Relaxed structures: CdZnSe2

Hydrostatic pressure was applied to CdZnSe2. The atoms and the lattice relaxed at each pressure.

CdZnSe2 (P3m1), relaxed in PBE+D3(BJ) (GPAW):
{"group": "P3m1", "cell": {"a": 4.133, "c": 6.865}, "sites": [["Cd", "1c", "2/3", "1/3", 0.0073], ["Se", "1a", 0, 0, 0.8554], ["Se", "1c", "2/3", "1/3", 0.3903], ["Zn", "1a", 0, 0, 0.4988]]}

CdZnSe2 (P3m1), relaxed in PW91 (SIESTA):
{"group": "P3m1", "cell": {"a": 4.225, "c": 6.956}, "sites": [["Cd", "1c", "2/3", "1/3", 0.0049], ["Se", "1a", 0, 0, 0.8579], ["Se", "1c", "2/3", "1/3", 0.3902], ["Zn", "1a", 0, 0, 0.4987]]}

CdZnSe2 (P3m1), at 2 GPa, relaxed in PBEsol (our DFT code):
{"group": "P3m1", "cell": {"a": 4.074, "c": 6.773}, "sites": [["Cd", "1c", "2/3", "1/3", 0.008], ["Se", "1a", 0, 0, 0.8547], ["Se", "1c", "2/3", "1/3", 0.3908], ["Zn", "1a", 0, 0, 0.4982]]}

CdZnSe2 (P3m1), at 2 GPa, relaxed in r2SCAN (our DFT code):
{"group": "P3m1", "cell": {"a": 4.102, "c": 6.826}, "sites": [["Cd", "1c", "2/3", "1/3", 0.0078], ["Se", "1a", 0, 0, 0.8542], ["Se", "1c", "2/3", "1/3", 0.3909], ["Zn", "1a", 0, 0, 0.4988]]}

CdZnSe2 (P3m1), at 2 GPa, relaxed in PW91 (SIESTA):
{"group": "P3m1", "cell": {"a": 4.168, "c": 6.888}, "sites": [["Cd", "1c", "2/3", "1/3", 0.0061], ["Se", "1a", 0, 0, 0.8567], ["Se", "1c", "2/3", "1/3", 0.3905], ["Zn", "1a", 0, 0, 0.4984]]}

CdZnSe2 (P3m1), at 4 GPa, relaxed in PBEsol (our DFT code):
{"group": "P3m1", "cell": {"a": 4.029, "c": 6.724}, "sites": [["Cd", "1c", "2/3", "1/3", 0.0093], ["Se", "1a", 0, 0, 0.8536], ["Se", "1c", "2/3", "1/3", 0.391], ["Zn", "1a", 0, 0, 0.4978]]}

CdZnSe2 (P3m1), at 4 GPa, relaxed in r2SCAN (our DFT code):
{"group": "P3m1", "cell": {"a": 4.057, "c": 6.777}, "sites": [["Cd", "1c", "2/3", "1/3", 0.0091], ["Se", "1a", 0, 0, 0.8532], ["Se", "1c", "2/3", "1/3", 0.391], ["Zn", "1a", 0, 0, 0.4984]]}

CdZnSe2 (P3m1), at 4 GPa, relaxed in PW91 (SIESTA):
{"group": "P3m1", "cell": {"a": 4.12, "c": 6.834}, "sites": [["Cd", "1c", "2/3", "1/3", 0.0075], ["Se", "1a", 0, 0, 0.8559], ["Se", "1c", "2/3", "1/3", 0.3904], ["Zn", "1a", 0, 0, 0.498]]}

CdZnSe2 (P3m1), at 6 GPa, relaxed in PBEsol (our DFT code):
{"group": "P3m1", "cell": {"a": 3.99, "c": 6.683}, "sites": [["Cd", "1c", "2/3", "1/3", 0.0105], ["Se", "1a", 0, 0, 0.8526], ["Se", "1c", "2/3", "1/3", 0.391], ["Zn", "1a", 0, 0, 0.4975]]}

CdZnSe2 (P3m1), at 6 GPa, relaxed in PBE+D3(BJ) (GPAW):
{"group": "P3m1", "cell": {"a": 3.996, "c": 6.718}, "sites": [["Cd", "1c", "2/3", "1/3", 0.0113], ["Se", "1a", 0, 0, 0.8522], ["Se", "1c", "2/3", "1/3", 0.3905], ["Zn", "1a", 0, 0, 0.4978]]}

CdZnSe2 (P3m1), at 6 GPa, relaxed in r2SCAN (our DFT code):
{"group": "P3m1", "cell": {"a": 4.017, "c": 6.735}, "sites": [["Cd", "1c", "2/3", "1/3", 0.0104], ["Se", "1a", 0, 0, 0.8522], ["Se", "1c", "2/3", "1/3", 0.391], ["Zn", "1a", 0, 0, 0.4982]]}

CdZnSe2 (P3m1), at 6 GPa, relaxed in PW91 (SIESTA):
{"group": "P3m1", "cell": {"a": 4.078, "c": 6.784}, "sites": [["Cd", "1c", "2/3", "1/3", 0.0085], ["Se", "1a", 0, 0, 0.855], ["Se", "1c", "2/3", "1/3", 0.3908], ["Zn", "1a", 0, 0, 0.4975]]}
